Computed properties of SrPbZn2O2S2 (P3m1)

The starting structure is a calculated one from the Open Quantum Materials Database.

How was it computed?
Our DFT code relaxed the cell in r2SCAN+rVV10, with our DFT code's soft PAW datasets, plane waves to 500 eV, Gaussian smearing of 0.1 eV. That geometry also served for the hybrid HSE06 (VASP). A copy was also relaxed with rVV10 (our DFT code).

Computing times, on virtual CPUs of a shared AMD EPYC server
Method | k-points | One run
r2SCAN+rVV10 (our DFT code) | 12×12×3 | 84 s on 1 CPU
rVV10 (our DFT code) | 12×12×3 | 58 s on 1 CPU
r2SCAN+rVV10 (VASP) | 12×12×3 | not given
mBEEF (VASP) | 12×12×3 | not given
HSE03 (our DFT code) | 7×7×2 | 55 s on 2 CPUs
HSE06 (VASP) | 7×7×2 | not given
HSE06+BSE (VASP) | 9×9×3 | not given
One run is the wall time to compute the 8-atom cell from scratch, at fixed geometry with those k-points, plus any analysis of its bands, orbitals and charges, which differs between methods. The time of a method with +BSE in its name includes its semilocal bands and screening, but not the run whose gap it borrows.

Spin-orbit coupling is left out of the properties listed below, though the crystal holds Pb. The formation energy's elemental references include the S8 molecule.

Where are the atoms?
{"space_group": "P3m1 (No. 156)", "abc_angstrom": [3.853, 3.853, 11.818], "angles": [90, 90, 120], "sites": [["O", "1a", 0, 0, 0.0661], ["O", "1a", 0, 0, 0.5734], ["S", "1b", 0.3333, 0.6667, 0.2973], ["S", "1c", 0.6667, 0.3333, 0.8061], ["Zn", "1a", 0, 0, 0.2266], ["Zn", "1a", 0, 0, 0.7352], ["Sr", "1b", 0.3333, 0.6667, 0.9998], ["Pb", "1c", 0.6667, 0.3333, 0.4947]]}

What is known of its stability?
At 0 K, r2SCAN+rVV10 finds no imaginary vibration at the zone centre.

What does the calculation predict?
Band gap (eV): r2SCAN+rVV10 gives 2.71, HSE06 gives 3.33, rVV10 gives 2.08
Formation energy (eV/atom): r2SCAN+rVV10 gives −1.614, rVV10 gives −1.542
Volume per atom (Å³): r2SCAN+rVV10 gives 19.00, rVV10 gives 19.84
Bulk modulus (GPa): rVV10 gives 68
Harmonic-mean electron mass (m_e): r2SCAN+rVV10 gives 0.301, rVV10 gives 0.267

Excitons were added by the Bethe-Salpeter equation (HSE06+BSE, in VASP), on r2SCAN bands moved rigidly to the gap of HSE06. The equation's k-mesh and limited bands can put its refractive index 5% off, or 10% near the absorption edge. HSE06's gap is often 1 to 3 eV too narrow in a wide-gap crystal, and about 1 eV in a thin film, which puts the excitons too low by as much, and an index up to 15% too high. In HSE06+BSE, the mean refractive index at 589 nm is 2.61.